Relaxed structures: PtAl2

Biaxial strain was applied to PtAl2 in the (110) plane. Positive strain is tensile. The atoms and the rest of the lattice relaxed, so that the only stress is the imposed one.

PtAl2 (Fm-3m), relaxed in PBE+rVV10L (VASP):
{"group": "Fm-3m", "cell": {"a": 5.932}, "sites": [["Al", "8c", 0.25, 0.25, 0.25], ["Pt", "4a", 0, 0, 0]]}

PtAl2 (Fm-3m), relaxed in revPBE (SIESTA):
{"group": "Fm-3m", "cell": {"a": 5.98}, "sites": [["Al", "8c", 0.25, 0.25, 0.25], ["Pt", "4a", 0, 0, 0]]}

PtAl2 (Fm-3m), +1.5% biaxial strain in the (110) plane, relaxed in PBEsol (our DFT code):
{"group": "Immm", "cell": {"a": 4.093, "b": 4.232, "c": 5.985}, "sites": [["Al", "4j", 0, 0.5, 0.2446], ["Pt", "2a", 0, 0, 0]]}

PtAl2 (Fm-3m), +1.5% biaxial strain in the (110) plane, relaxed in r2SCAN (our DFT code):
{"group": "Immm", "cell": {"a": 4.099, "b": 4.238, "c": 5.993}, "sites": [["Al", "4j", 0, 0.5, 0.2446], ["Pt", "2a", 0, 0, 0]]}

PtAl2 (Fm-3m), +3% biaxial strain in the (110) plane, relaxed in PBEsol (our DFT code):
{"group": "Immm", "cell": {"a": 3.998, "b": 4.295, "c": 6.074}, "sites": [["Al", "4j", 0, 0.5, 0.2383], ["Pt", "2a", 0, 0, 0]]}

PtAl2 (Fm-3m), +3% biaxial strain in the (110) plane, relaxed in PBE+rVV10L (VASP):
{"group": "Immm", "cell": {"a": 4.02, "b": 4.321, "c": 6.11}, "sites": [["Al", "4j", 0, 0.5, 0.2379], ["Pt", "2a", 0, 0, 0]]}

PtAl2 (Fm-3m), +3% biaxial strain in the (110) plane, relaxed in r2SCAN (our DFT code):
{"group": "Immm", "cell": {"a": 4.008, "b": 4.3, "c": 6.082}, "sites": [["Al", "4j", 0, 0.5, 0.2386], ["Pt", "2a", 0, 0, 0]]}

PtAl2 (Fm-3m), +3% biaxial strain in the (110) plane, relaxed in revPBE (SIESTA):
{"group": "Immm", "cell": {"a": 4.058, "b": 4.356, "c": 6.16}, "sites": [["Al", "4j", 0, 0.5, 0.238], ["Pt", "2a", 0, 0, 0]]}

PtAl2 (Fm-3m), +4.5% biaxial strain in the (110) plane, relaxed in PBEsol (our DFT code):
{"group": "Immm", "cell": {"a": 3.898, "b": 4.357, "c": 6.162}, "sites": [["Al", "4j", 0, 0.5, 0.2322], ["Pt", "2a", 0, 0, 0]]}

PtAl2 (Fm-3m), +4.5% biaxial strain in the (110) plane, relaxed in r2SCAN (our DFT code):
{"group": "Immm", "cell": {"a": 3.913, "b": 4.363, "c": 6.17}, "sites": [["Al", "4j", 0, 0.5, 0.2327], ["Pt", "2a", 0, 0, 0]]}

PtAl2 (Fm-3m), +4.5% biaxial strain in the (110) plane, other dimensions held, relaxed in PBEsol (our DFT code):
{"group": "Immm", "cell": {"a": 4.17, "b": 4.357, "c": 6.162}, "sites": [["Al", "4j", 0, 0.5, 0.2435], ["Pt", "2a", 0, 0, 0]]}

PtAl2 (Fm-3m), +4.5% biaxial strain in the (110) plane, other dimensions held, relaxed in r2SCAN (our DFT code):
{"group": "Immm", "cell": {"a": 4.175, "b": 4.363, "c": 6.17}, "sites": [["Al", "4j", 0, 0.5, 0.2435], ["Pt", "2a", 0, 0, 0]]}
